Relaxed structures: NaAg4Cl5

A uniaxial stress strained NaAg4Cl5 along [001]. Positive strain is tensile. The atoms and the rest of the lattice relaxed, so that the only stress is the imposed one.

NaAg4Cl5 (I4/mmm), relaxed in HSE06:
{"group": "I4/mmm", "cell": {"a": 3.969, "c": 28.041}, "sites": [["Ag", "4e", 0, 0, 0.2005], ["Ag", "4e", 0, 0, 0.3999], ["Cl", "2b", 0, 0, 0.5], ["Cl", "4e", 0, 0, 0.1008], ["Cl", "4e", 0, 0, 0.3], ["Na", "2a", 0, 0, 0]]}

NaAg4Cl5 (I4/mmm), relaxed in r2SCAN+D4:
{"group": "I4/mmm", "cell": {"a": 3.908, "c": 27.646}, "sites": [["Ag", "4e", 0, 0, 0.2006], ["Ag", "4e", 0, 0, 0.3998], ["Cl", "2b", 0, 0, 0.5], ["Cl", "4e", 0, 0, 0.1006], ["Cl", "4e", 0, 0, 0.3], ["Na", "2a", 0, 0, 0]]}

NaAg4Cl5 (I4/mmm), relaxed in HISS+SOC:
{"group": "I4/mmm", "cell": {"a": 3.952, "c": 27.952}, "sites": [["Ag", "4e", 0, 0, 0.2004], ["Ag", "4e", 0, 0, 0.4], ["Cl", "2b", 0, 0, 0.5], ["Cl", "4e", 0, 0, 0.1006], ["Cl", "4e", 0, 0, 0.3], ["Na", "2a", 0, 0, 0]]}

NaAg4Cl5 (I4/mmm), -0.75% uniaxial strain along [001], relaxed in HSE06:
{"group": "I4/mmm", "cell": {"a": 3.98, "c": 27.832}, "sites": [["Ag", "4e", 0, 0, 0.2005], ["Ag", "4e", 0, 0, 0.3998], ["Cl", "2b", 0, 0, 0.5], ["Cl", "4e", 0, 0, 0.1008], ["Cl", "4e", 0, 0, 0.3], ["Na", "2a", 0, 0, 0]]}

NaAg4Cl5 (I4/mmm), -0.75% uniaxial strain along [001], relaxed in PBEsol:
{"group": "I4/mmm", "cell": {"a": 3.882, "c": 27.094}, "sites": [["Ag", "4e", 0, 0, 0.2014], ["Ag", "4e", 0, 0, 0.4001], ["Cl", "2b", 0, 0, 0.5], ["Cl", "4e", 0, 0, 0.1022], ["Cl", "4e", 0, 0, 0.3003], ["Na", "2a", 0, 0, 0]]}

NaAg4Cl5 (I4/mmm), -0.75% uniaxial strain along [001], relaxed in r2SCAN:
{"group": "I4/mmm", "cell": {"a": 3.939, "c": 27.566}, "sites": [["Ag", "4e", 0, 0, 0.2005], ["Ag", "4e", 0, 0, 0.3997], ["Cl", "2b", 0, 0, 0.5], ["Cl", "4e", 0, 0, 0.1008], ["Cl", "4e", 0, 0, 0.3], ["Na", "2a", 0, 0, 0]]}

NaAg4Cl5 (I4/mmm), -0.75% uniaxial strain along [001], relaxed in r2SCAN+D4:
{"group": "I4/mmm", "cell": {"a": 3.918, "c": 27.44}, "sites": [["Ag", "4e", 0, 0, 0.2005], ["Ag", "4e", 0, 0, 0.3998], ["Cl", "2b", 0, 0, 0.5], ["Cl", "4e", 0, 0, 0.1007], ["Cl", "4e", 0, 0, 0.3], ["Na", "2a", 0, 0, 0]]}

NaAg4Cl5 (I4/mmm), -0.75% uniaxial strain along [001], relaxed in HISS+SOC:
{"group": "I4/mmm", "cell": {"a": 3.963, "c": 27.748}, "sites": [["Ag", "4e", 0, 0, 0.2004], ["Ag", "4e", 0, 0, 0.4], ["Cl", "2b", 0, 0, 0.5], ["Cl", "4e", 0, 0, 0.1006], ["Cl", "4e", 0, 0, 0.3], ["Na", "2a", 0, 0, 0]]}

NaAg4Cl5 (I4/mmm), +0.75% uniaxial strain along [001], relaxed in HSE06:
{"group": "I4/mmm", "cell": {"a": 3.958, "c": 28.253}, "sites": [["Ag", "4e", 0, 0, 0.2004], ["Ag", "4e", 0, 0, 0.4001], ["Cl", "2b", 0, 0, 0.5], ["Cl", "4e", 0, 0, 0.1007], ["Cl", "4e", 0, 0, 0.3001], ["Na", "2a", 0, 0, 0]]}

NaAg4Cl5 (I4/mmm), +0.75% uniaxial strain along [001], relaxed in PBEsol:
{"group": "I4/mmm", "cell": {"a": 3.861, "c": 27.504}, "sites": [["Ag", "4e", 0, 0, 0.2014], ["Ag", "4e", 0, 0, 0.4001], ["Cl", "2b", 0, 0, 0.5], ["Cl", "4e", 0, 0, 0.1021], ["Cl", "4e", 0, 0, 0.3002], ["Na", "2a", 0, 0, 0]]}

NaAg4Cl5 (I4/mmm), +0.75% uniaxial strain along [001], relaxed in r2SCAN:
{"group": "I4/mmm", "cell": {"a": 3.919, "c": 27.982}, "sites": [["Ag", "4e", 0, 0, 0.2005], ["Ag", "4e", 0, 0, 0.3998], ["Cl", "2b", 0, 0, 0.5], ["Cl", "4e", 0, 0, 0.1007], ["Cl", "4e", 0, 0, 0.3], ["Na", "2a", 0, 0, 0]]}

NaAg4Cl5 (I4/mmm), +0.75% uniaxial strain along [001], relaxed in r2SCAN+D4:
{"group": "I4/mmm", "cell": {"a": 3.899, "c": 27.855}, "sites": [["Ag", "4e", 0, 0, 0.2006], ["Ag", "4e", 0, 0, 0.3998], ["Cl", "2b", 0, 0, 0.5], ["Cl", "4e", 0, 0, 0.1006], ["Cl", "4e", 0, 0, 0.3], ["Na", "2a", 0, 0, 0]]}

NaAg4Cl5 (I4/mmm), +0.75% uniaxial strain along [001], relaxed in HISS+SOC:
{"group": "I4/mmm", "cell": {"a": 3.942, "c": 28.167}, "sites": [["Ag", "4e", 0, 0, 0.2003], ["Ag", "4e", 0, 0, 0.4002], ["Cl", "2b", 0, 0, 0.5], ["Cl", "4e", 0, 0, 0.1005], ["Cl", "4e", 0, 0, 0.3001], ["Na", "2a", 0, 0, 0]]}

NaAg4Cl5 (I4/mmm), +1.5% uniaxial strain along [001], relaxed in HSE06:
{"group": "I4/mmm", "cell": {"a": 3.948, "c": 28.463}, "sites": [["Ag", "4e", 0, 0, 0.2004], ["Ag", "4e", 0, 0, 0.4001], ["Cl", "2b", 0, 0, 0.5], ["Cl", "4e", 0, 0, 0.1006], ["Cl", "4e", 0, 0, 0.3001], ["Na", "2a", 0, 0, 0]]}

NaAg4Cl5 (I4/mmm), +1.5% uniaxial strain along [001], relaxed in PBEsol:
{"group": "I4/mmm", "cell": {"a": 3.852, "c": 27.708}, "sites": [["Ag", "4e", 0, 0, 0.2014], ["Ag", "4e", 0, 0, 0.4002], ["Cl", "2b", 0, 0, 0.5], ["Cl", "4e", 0, 0, 0.1021], ["Cl", "4e", 0, 0, 0.3002], ["Na", "2a", 0, 0, 0]]}

NaAg4Cl5 (I4/mmm), +1.5% uniaxial strain along [001], relaxed in r2SCAN:
{"group": "I4/mmm", "cell": {"a": 3.909, "c": 28.191}, "sites": [["Ag", "4e", 0, 0, 0.2005], ["Ag", "4e", 0, 0, 0.3999], ["Cl", "2b", 0, 0, 0.5], ["Cl", "4e", 0, 0, 0.1007], ["Cl", "4e", 0, 0, 0.3], ["Na", "2a", 0, 0, 0]]}

NaAg4Cl5 (I4/mmm), +1.5% uniaxial strain along [001], relaxed in r2SCAN+D4:
{"group": "I4/mmm", "cell": {"a": 3.89, "c": 28.062}, "sites": [["Ag", "4e", 0, 0, 0.2006], ["Ag", "4e", 0, 0, 0.3999], ["Cl", "2b", 0, 0, 0.5], ["Cl", "4e", 0, 0, 0.1006], ["Cl", "4e", 0, 0, 0.3], ["Na", "2a", 0, 0, 0]]}

NaAg4Cl5 (I4/mmm), +1.5% uniaxial strain along [001], relaxed in HISS+SOC:
{"group": "I4/mmm", "cell": {"a": 3.932, "c": 28.377}, "sites": [["Ag", "4e", 0, 0, 0.2003], ["Ag", "4e", 0, 0, 0.4002], ["Cl", "2b", 0, 0, 0.5], ["Cl", "4e", 0, 0, 0.1004], ["Cl", "4e", 0, 0, 0.3001], ["Na", "2a", 0, 0, 0]]}

NaAg4Cl5 (I4/mmm), +1.5% uniaxial strain along [001], other dimensions held, relaxed in HSE06:
{"group": "I4/mmm", "cell": {"a": 3.969, "c": 28.463}, "sites": [["Ag", "4e", 0, 0, 0.2005], ["Ag", "4e", 0, 0, 0.4], ["Cl", "2b", 0, 0, 0.5], ["Cl", "4e", 0, 0, 0.1007], ["Cl", "4e", 0, 0, 0.3], ["Na", "2a", 0, 0, 0]]}

NaAg4Cl5 (I4/mmm), +1.5% uniaxial strain along [001], other dimensions held, relaxed in PBEsol:
{"group": "I4/mmm", "cell": {"a": 3.872, "c": 27.708}, "sites": [["Ag", "4e", 0, 0, 0.2014], ["Ag", "4e", 0, 0, 0.4], ["Cl", "2b", 0, 0, 0.5], ["Cl", "4e", 0, 0, 0.1022], ["Cl", "4e", 0, 0, 0.3001], ["Na", "2a", 0, 0, 0]]}

NaAg4Cl5 (I4/mmm), +1.5% uniaxial strain along [001], other dimensions held, relaxed in r2SCAN:
{"group": "I4/mmm", "cell": {"a": 3.928, "c": 28.191}, "sites": [["Ag", "4e", 0, 0, 0.2006], ["Ag", "4e", 0, 0, 0.3997], ["Cl", "2b", 0, 0, 0.5], ["Cl", "4e", 0, 0, 0.1008], ["Cl", "4e", 0, 0, 0.3], ["Na", "2a", 0, 0, 0]]}

NaAg4Cl5 (I4/mmm), +1.5% uniaxial strain along [001], other dimensions held, relaxed in r2SCAN+D4:
{"group": "I4/mmm", "cell": {"a": 3.908, "c": 28.062}, "sites": [["Ag", "4e", 0, 0, 0.2006], ["Ag", "4e", 0, 0, 0.3998], ["Cl", "2b", 0, 0, 0.5], ["Cl", "4e", 0, 0, 0.1007], ["Cl", "4e", 0, 0, 0.3], ["Na", "2a", 0, 0, 0]]}

NaAg4Cl5 (I4/mmm), +1.5% uniaxial strain along [001], other dimensions held, relaxed in HISS+SOC:
{"group": "I4/mmm", "cell": {"a": 3.952, "c": 28.377}, "sites": [["Ag", "4e", 0, 0, 0.2004], ["Ag", "4e", 0, 0, 0.4001], ["Cl", "2b", 0, 0, 0.5], ["Cl", "4e", 0, 0, 0.1006], ["Cl", "4e", 0, 0, 0.3], ["Na", "2a", 0, 0, 0]]}
